Tetragonal LiNi2O2F from first principles

The starting structure is Materials Project mp-753331.

VASP relaxed the atoms and the lattice in PBE+U, with PBE PAW potentials (Li_sv, O, F, Ni_pv), a 520 eV cutoff, Gaussian smearing of 0.05 eV, U = 6.2 eV on Ni d and 8×4×2 k-points along the computed cell's own vectors. r2SCAN was run once at that geometry, with no U, from the same starting spins. The spins are collinear and spin–orbit coupling is left out, so no moment has an orbital part. An atom's moment is the part within a sphere round it, so the atoms' moments needn't add up to the cell's. In a test, such moments on V to Ni lay typically 0.2 to 0.4 μB from measured ordered moments. In a test, a search of spin orders like the one below ended with antiparallel spins for three in four known antiferromagnets, and with parallel ones for seven in eight ferromagnets.

Computing times, on virtual CPUs of a shared Intel Xeon server
Method | k-points | Work | Runs | Total CPU time
PBE+U (VASP) | 8×4×2 | 1 cell of 24 atoms, relaxed | 8 | 8.6 h
r2SCAN (VASP) | 8×4×2 | 1 cell of 24 atoms, fixed geometry | 1 | 9.2 h
A total includes any relaxation, mostly from another method's geometry, and further runs for band edges, spin states, other properties or references, whose cells and meshes can differ.

The PBE+U formation energy is against the pure elements, each relaxed by the same method but with no U on Ni. It includes the fitted corrections of Wang et al. (2021) that the Materials Project uses: −0.687 eV for each O, −0.462 eV for each F and −2.541 eV for each Ni. In a test on known compounds, such values lay typically 0.05 eV per atom from measured enthalpies, and over 0.18 in one case of ten. It doesn't show whether the crystal is stable against other compounds.

The crystal is tetragonal (P4/nmm). Its 24-atom cell in POSCAR format:
LiNi2O2F
1.0
2.9541 0 0
0 5.9081 0
0 0 12.5155
Li O F Ni
4 8 4 8
Direct
0 0.25 0.4169
0.5 0 0.5831
0 0.75 0.4169
0.5 0.5 0.5831
0.5 0 0.7457
0 0.25 0.9157
0.5 0 0.0843
0 0.25 0.2543
0.5 0.5 0.7457
0 0.75 0.9157
0.5 0.5 0.0843
0 0.75 0.2543
0.5 0 0.4231
0 0.25 0.5769
0.5 0.5 0.4231
0 0.75 0.5769
0 0.25 0.7483
0.5 0 0.915
0 0.25 0.085
0.5 0 0.2517
0 0.75 0.7483
0.5 0.5 0.915
0 0.75 0.085
0.5 0.5 0.2517

Spin moments in μB, in the same order of atoms:
PBE+U: 0.00 0.00 0.00 0.00 0.03 0.01 −0.01 −0.03 −0.03 −0.01 0.01 0.03 −0.02 0.02 0.02 −0.02 1.75 1.74 −1.74 −1.75 −1.75 −1.74 1.74 1.75
r2SCAN: 0.00 0.00 0.00 0.00 0.05 0.01 −0.01 −0.05 −0.05 −0.01 0.01 0.05 −0.02 0.02 0.02 −0.02 1.61 1.60 −1.60 −1.61 −1.61 −1.60 1.60 1.61

Property | Method and value
Net spin moment of the 24-atom cell | PBE+U gives 0.00 μB, r2SCAN gives 0.00 μB
Formation energy | PBE+U gives −1.863 eV/atom
Volume | PBE+U gives 9.10 Å³ per atom

In PBE+U the state given has antiparallel spins that cancel, and a gap at the computed k-points. Its spins started with sizes of 3 μB on Ni. The cell was doubled to hold this order. The crystal was first relaxed from a start with parallel spins, and two other patterns of signs were then tried at that geometry. The lower lay 66 meV per atom of Ni below the first state, so it was relaxed in its turn and is the one given. The first had parallel spins, with a net moment of 16.00 μB for this cell. An order that wasn't tried may lie lower. The relaxation kept the symmetry of the atoms and their starting spins. Any distortions of under 0.02 Å were then averaged out.